Relaxed structures: YGe3

Films of YGe3 with (100) faces were cut to different thicknesses. Each has the bulk's composition, and bare surfaces. The in-plane lattice was held at the bulk's, and all atoms relaxed.

The (100) surface of YGe3 (Cmcm), 4.0 Å film, relaxed in r2SCAN:
16
Lattice="21.1032 0 0 0 3.8972 0 0 0 14.995" pbc="T T F"
Ge 20.394 0.974 4.374
Ge 0.709 2.923 4.374
Y 2.054 0.974 5.946
Y 19.049 2.923 5.946
Ge 4.86 0.974 6.326
Ge 16.243 2.923 6.326
Ge 6.995 0.974 7.513
Ge 17.546 0.974 7.482
Ge 3.557 2.923 7.482
Ge 14.109 2.923 7.513
Ge 15.412 0.974 8.669
Ge 5.691 2.923 8.669
Y 12.606 0.974 9.049
Y 8.497 2.923 9.049
Ge 9.843 0.974 10.621
Ge 11.261 2.923 10.621

The (100) surface of YGe3 (Cmcm), 4.0 Å film, relaxed in PBEsol:
16
Lattice="20.7114 0 0 0 3.8761 0 0 0 14.995" pbc="T T F"
Ge 19.987 0.969 4.331
Ge 0.724 2.907 4.331
Y 1.967 0.969 5.957
Y 18.745 2.907 5.957
Ge 4.757 0.969 6.357
Ge 15.954 2.907 6.357
Ge 6.931 0.969 7.481
Ge 17.286 0.969 7.514
Ge 3.425 2.907 7.514
Ge 13.781 2.907 7.481
Ge 15.113 0.969 8.638
Ge 5.598 2.907 8.638
Y 12.323 0.969 9.038
Y 8.389 2.907 9.038
Ge 9.631 0.969 10.664
Ge 11.08 2.907 10.664

The (100) surface of YGe3 (Cmcm), 6.0 Å film, relaxed in r2SCAN:
24
Lattice="21.1032 0 0 0 3.8972 0 0 0 16.9899" pbc="T T F"
Ge 6.706 0.974 6.541
Y 12.243 0.974 6.504
Y 8.86 2.923 6.504
Ge 14.397 2.923 6.541
Ge 4.282 0.974 6.683
Ge 20.393 0.974 6.656
Ge 0.711 2.923 6.656
Ge 16.821 2.923 6.683
Y 2 0.974 8.495
Ge 9.719 0.974 8.495
Ge 14.361 0.974 8.495
Ge 16.82 0.974 8.495
Ge 4.284 2.923 8.495
Ge 6.742 2.923 8.495
Ge 11.385 2.923 8.495
Y 19.104 2.923 8.495
Ge 4.282 0.974 10.307
Ge 20.393 0.974 10.334
Ge 0.711 2.923 10.334
Ge 16.821 2.923 10.307
Ge 6.706 0.974 10.449
Ge 14.397 2.923 10.449
Y 12.243 0.974 10.486
Y 8.86 2.923 10.486

The (100) surface of YGe3 (Cmcm), 6.0 Å film, relaxed in PBEsol:
24
Lattice="20.7114 0 0 0 3.8761 0 0 0 16.9899" pbc="T T F"
Ge 6.588 0.969 6.549
Y 11.977 0.969 6.491
Ge 19.982 0.969 6.522
Ge 0.73 2.907 6.522
Y 8.735 2.907 6.491
Ge 14.123 2.907 6.549
Ge 4.134 0.969 6.718
Ge 16.577 2.907 6.718
Y 1.8 0.969 8.495
Ge 9.496 0.969 8.495
Ge 14.082 0.969 8.495
Ge 16.586 0.969 8.495
Ge 4.125 2.907 8.495
Ge 6.629 2.907 8.495
Ge 11.216 2.907 8.495
Y 18.912 2.907 8.495
Ge 4.134 0.969 10.272
Ge 16.577 2.907 10.272
Ge 6.588 0.969 10.441
Ge 14.123 2.907 10.441
Y 11.977 0.969 10.499
Ge 19.982 0.969 10.468
Ge 0.73 2.907 10.468
Y 8.735 2.907 10.499

The (100) surface of YGe3 (Cmcm), 8.0 Å film, relaxed in r2SCAN:
32
Lattice="21.1032 0 0 0 3.8972 0 0 0 18.9849" pbc="T T F"
Ge 20.381 0.974 6.167
Ge 0.723 2.923 6.167
Ge 4.361 0.974 6.616
Ge 16.742 2.923 6.616
Ge 6.776 0.974 6.715
Ge 14.328 2.923 6.715
Y 12.152 0.974 6.799
Y 8.952 2.923 6.799
Y 1.851 0.974 8.119
Y 19.253 2.923 8.119
Ge 16.977 0.974 8.335
Ge 4.127 2.923 8.335
Ge 14.508 0.974 8.52
Ge 6.595 2.923 8.52
Ge 9.735 0.974 8.843
Ge 11.368 2.923 8.843
Ge 20.287 0.974 10.142
Ge 0.817 2.923 10.142
Ge 3.957 0.974 10.465
Ge 17.147 2.923 10.465
Ge 6.425 0.974 10.649
Ge 14.678 2.923 10.649
Y 12.402 0.974 10.866
Y 8.701 2.923 10.866
Y 1.6 0.974 12.186
Y 19.503 2.923 12.186
Ge 17.327 0.974 12.27
Ge 3.776 2.923 12.27
Ge 14.913 0.974 12.369
Ge 6.191 2.923 12.369
Ge 9.829 0.974 12.817
Ge 11.274 2.923 12.817

The (100) surface of YGe3 (Cmcm), 8.0 Å film, relaxed in PBEsol:
32
Lattice="20.7114 0 0 0 3.8761 0 0 0 18.9849" pbc="T T F"
Ge 19.97 0.969 6.169
Ge 0.742 2.907 6.169
Ge 4.218 0.969 6.645
Ge 16.494 2.907 6.645
Ge 6.645 0.969 6.728
Ge 14.066 2.907 6.728
Y 11.911 0.969 6.774
Y 8.801 2.907 6.774
Y 1.756 0.969 8.157
Y 18.955 2.907 8.157
Ge 16.699 0.969 8.396
Ge 4.012 2.907 8.396
Ge 14.211 0.969 8.548
Ge 6.5 2.907 8.548
Ge 9.517 0.969 8.81
Ge 11.194 2.907 8.81
Ge 19.873 0.969 10.175
Ge 0.839 2.907 10.175
Ge 3.855 0.969 10.437
Ge 16.856 2.907 10.437
Ge 6.344 0.969 10.589
Ge 14.368 2.907 10.589
Y 12.112 0.969 10.827
Y 8.6 2.907 10.827
Y 1.555 0.969 12.211
Y 19.156 2.907 12.211
Ge 14.574 0.969 12.34
Ge 17.001 0.969 12.257
Ge 3.711 2.907 12.257
Ge 6.138 2.907 12.34
Ge 9.614 0.969 12.816
Ge 11.097 2.907 12.816

The (100) surface of YGe3 (Cmcm), 10.0 Å film, relaxed in r2SCAN:
40
Lattice="21.1032 0 0 0 3.8972 0 0 0 20.9798" pbc="T T F"
Ge 6.655 0.974 6.544
Y 12.298 0.974 6.505
Ge 20.379 0.974 6.452
Ge 0.725 2.923 6.452
Y 8.805 2.923 6.505
Ge 14.449 2.923 6.544
Ge 4.204 0.974 6.712
Ge 16.9 2.923 6.712
Y 1.838 0.974 8.444
Ge 9.733 0.974 8.423
Ge 14.509 0.974 8.411
Ge 6.595 2.923 8.411
Ge 11.37 2.923 8.423
Y 19.265 2.923 8.444
Ge 16.983 0.974 8.479
Ge 4.121 2.923 8.479
Ge 4.075 0.974 10.49
Ge 6.553 0.974 10.49
Y 12.26 0.974 10.49
Ge 20.314 0.974 10.49
Ge 0.789 2.923 10.49
Y 8.843 2.923 10.49
Ge 14.55 2.923 10.49
Ge 17.028 2.923 10.49
Y 1.838 0.974 12.536
Ge 16.983 0.974 12.501
Ge 4.121 2.923 12.501
Y 19.265 2.923 12.536
Ge 9.733 0.974 12.557
Ge 14.509 0.974 12.568
Ge 6.595 2.923 12.568
Ge 11.37 2.923 12.557
Ge 4.204 0.974 14.268
Ge 16.9 2.923 14.268
Ge 6.655 0.974 14.436
Ge 14.449 2.923 14.436
Y 12.298 0.974 14.475
Ge 20.379 0.974 14.527
Ge 0.725 2.923 14.527
Y 8.805 2.923 14.475

The (100) surface of YGe3 (Cmcm), 10.0 Å film, relaxed in PBEsol:
40
Lattice="20.7114 0 0 0 3.8761 0 0 0 20.9798" pbc="T T F"
Ge 19.968 0.969 6.371
Ge 0.743 2.907 6.371
Y 12.047 0.969 6.51
Y 8.664 2.907 6.51
Ge 6.522 0.969 6.571
Ge 14.189 2.907 6.571
Ge 4.046 0.969 6.731
Ge 16.665 2.907 6.731
Ge 9.516 0.969 8.435
Ge 14.226 0.969 8.438
Ge 6.485 2.907 8.438
Ge 11.195 2.907 8.435
Y 1.717 0.969 8.453
Ge 16.723 0.969 8.524
Ge 3.988 2.907 8.524
Y 18.994 2.907 8.453
Ge 3.936 0.969 10.49
Ge 6.437 0.969 10.49
Y 12.003 0.969 10.49
Ge 19.898 0.969 10.49
Ge 0.813 2.907 10.49
Y 8.708 2.907 10.49
Ge 14.274 2.907 10.49
Ge 16.776 2.907 10.49
Y 1.717 0.969 12.527
Ge 9.516 0.969 12.545
Ge 14.226 0.969 12.542
Ge 16.723 0.969 12.456
Ge 3.988 2.907 12.456
Ge 6.485 2.907 12.542
Ge 11.195 2.907 12.545
Y 18.994 2.907 12.527
Ge 4.046 0.969 14.249
Ge 16.665 2.907 14.249
Ge 6.522 0.969 14.409
Ge 14.189 2.907 14.409
Y 12.047 0.969 14.47
Y 8.664 2.907 14.47
Ge 19.968 0.969 14.609
Ge 0.743 2.907 14.609
